Computed properties of K2TeI6 (R-3)

K2TeI6 was modelled from Li2TeI6 (R-3; itself a constructed crystal) by replacing Li by K.

The geometry is from HSE06+D3 (VASP, 520 eV cutoff) under symmetry constraints. Values from r2SCAN+D3(BJ) (our DFT code) and the machine-learned potential PET-MAD-S 1.6+D3(BJ) follow a separate relaxation.

Computing times, on virtual CPUs of a shared AMD EPYC server
Method | k-points | One run
HSE06+D3 (VASP) | 2×2×2 | not given
r2SCAN+D3(BJ) (our DFT code) | 4×4×4 | 53 s on 1 CPU
mBJ (VASP) | 4×4×4 | not given
TASK (GPAW) | 4×4×4 | not given
HSE12s (VASP) | 2×2×2 | not given
PET-MAD-S 1.6+D3(BJ) | n/a | under 1 s on 1 CPU
One run is the wall time to compute the 9-atom cell from scratch, at fixed geometry with those k-points, plus any analysis of its bands, orbitals and charges, which differs between methods. Semilocal runs correct the energies, forces and stresses of HSE06+D3 (VASP) and HSE12s (VASP) for a coarse k-mesh, and a single run's time leaves them out.

An atom moved by 1.0 Å as the cell relaxed, so its bonds may not be those that it was built with. Spin-orbit coupling is left out of the properties listed below, though the crystal holds I and Te. The formation energy's elemental references include the I2 molecule. HSE06+D3 (VASP): In tests on layered crystals, this functional mostly had a layer's own lattice within 1%, but put the layers 2 to 3% too far apart. The HSE06+D3 k-mesh is coarse, which can put its gap about 0.05 eV off.

Property | Method and value
Band gap (eV) | HSE06+D3 gives 2.29, r2SCAN+D3(BJ) gives 1.84
Formation energy (eV/atom) | r2SCAN+D3(BJ) gives −1.102, PET-MAD-S 1.6+D3(BJ) gives −1.118
Volume per atom (Å³) | HSE06+D3 gives 43.42, r2SCAN+D3(BJ) gives 42.24, PET-MAD-S 1.6+D3(BJ) gives 41.75
Bulk modulus (GPa) | HSE06+D3 gives 9, r2SCAN+D3(BJ) gives 13, PET-MAD-S 1.6+D3(BJ) gives 12

In HSE06+D3 the gap is indirect; the valence edge is mainly I p; the conduction edge is mainly Te p and I p.

A sample of this composition has been made, with a cell that fits P21/c (Zubaka et al., 2003).

At 0 K, rVV10 in our DFT code finds no imaginary vibration at the zone centre.

The crystal is trigonal, R-3 (No. 148, hexagonal axes), with a = 8.318 Å, c = 19.568 Å. Its sites are K 6c (0, 0, 0.2716); Te 3a (0, 0, 0); I 18f (0.2376, 0.3223, 0.0857).